Relaxed structures: ScAg

In ScAg, one Sc atom in 16 was replaced by Ti, Zr or Ta. All runs used one cell of 32 atoms, in which the atoms and the lattice relaxed.

Ti substituting for Sc in ScAg (Pm-3m), 1 in 16, relaxed in r2SCAN (VASP):
{"group": "Fm-3m", "cell": {"a": 13.638}, "sites": [["Ag", "32f", 0.1215, 0.1215, 0.3785], ["Ag", "32f", 0.1246, 0.1246, 0.1246], ["Sc", "4a", 0, 0, 0], ["Sc", "8c", 0.25, 0.25, 0.25], ["Sc", "24d", 0, 0.25, 0.25], ["Sc", "24e", 0, 0, 0.2501], ["Ti", "4b", 0, 0, 0.5]]}

Ti substituting for Sc in ScAg (Pm-3m), 1 in 16, relaxed in PBE (Quantum ESPRESSO):
{"group": "Fm-3m", "cell": {"a": 13.709}, "sites": [["Ag", "32f", 0.1222, 0.1222, 0.3778], ["Ag", "32f", 0.1246, 0.1246, 0.1246], ["Sc", "4a", 0, 0, 0], ["Sc", "8c", 0.25, 0.25, 0.25], ["Sc", "24d", 0, 0.25, 0.25], ["Sc", "24e", 0, 0, 0.2505], ["Ti", "4b", 0, 0, 0.5]]}

Zr substituting for Sc in ScAg (Pm-3m), 1 in 16, relaxed in r2SCAN (VASP):
{"group": "Fm-3m", "cell": {"a": 13.682}, "sites": [["Ag", "32f", 0.1246, 0.1246, 0.3754], ["Ag", "32f", 0.1248, 0.1248, 0.1248], ["Sc", "4a", 0, 0, 0], ["Sc", "8c", 0.25, 0.25, 0.25], ["Sc", "24d", 0, 0.25, 0.25], ["Sc", "24e", 0, 0, 0.2489], ["Zr", "4b", 0, 0, 0.5]]}

Zr substituting for Sc in ScAg (Pm-3m), 1 in 16, relaxed in PBE (Quantum ESPRESSO):
{"group": "Fm-3m", "cell": {"a": 13.751}, "sites": [["Ag", "32f", 0.1247, 0.1247, 0.1247], ["Ag", "32f", 0.1251, 0.1251, 0.3749], ["Sc", "4a", 0, 0, 0], ["Sc", "8c", 0.25, 0.25, 0.25], ["Sc", "24d", 0, 0.25, 0.25], ["Sc", "24e", 0, 0, 0.2496], ["Zr", "4b", 0, 0, 0.5]]}

Ta substituting for Sc in ScAg (Pm-3m), 1 in 16, relaxed in r2SCAN (VASP):
{"group": "Fm-3m", "cell": {"a": 13.638}, "sites": [["Ag", "32f", 0.1224, 0.1224, 0.3776], ["Ag", "32f", 0.124, 0.124, 0.124], ["Sc", "4a", 0, 0, 0], ["Sc", "8c", 0.25, 0.25, 0.25], ["Sc", "24d", 0, 0.25, 0.25], ["Sc", "24e", 0, 0, 0.2514], ["Ta", "4b", 0, 0, 0.5]]}

Ta substituting for Sc in ScAg (Pm-3m), 1 in 16, relaxed in PBE (Quantum ESPRESSO):
{"group": "Fm-3m", "cell": {"a": 13.706}, "sites": [["Ag", "32f", 0.1235, 0.1235, 0.3765], ["Ag", "32f", 0.1241, 0.1241, 0.1241], ["Sc", "4a", 0, 0, 0], ["Sc", "8c", 0.25, 0.25, 0.25], ["Sc", "24d", 0, 0.25, 0.25], ["Sc", "24e", 0, 0, 0.2526], ["Ta", "4b", 0, 0, 0.5]]}
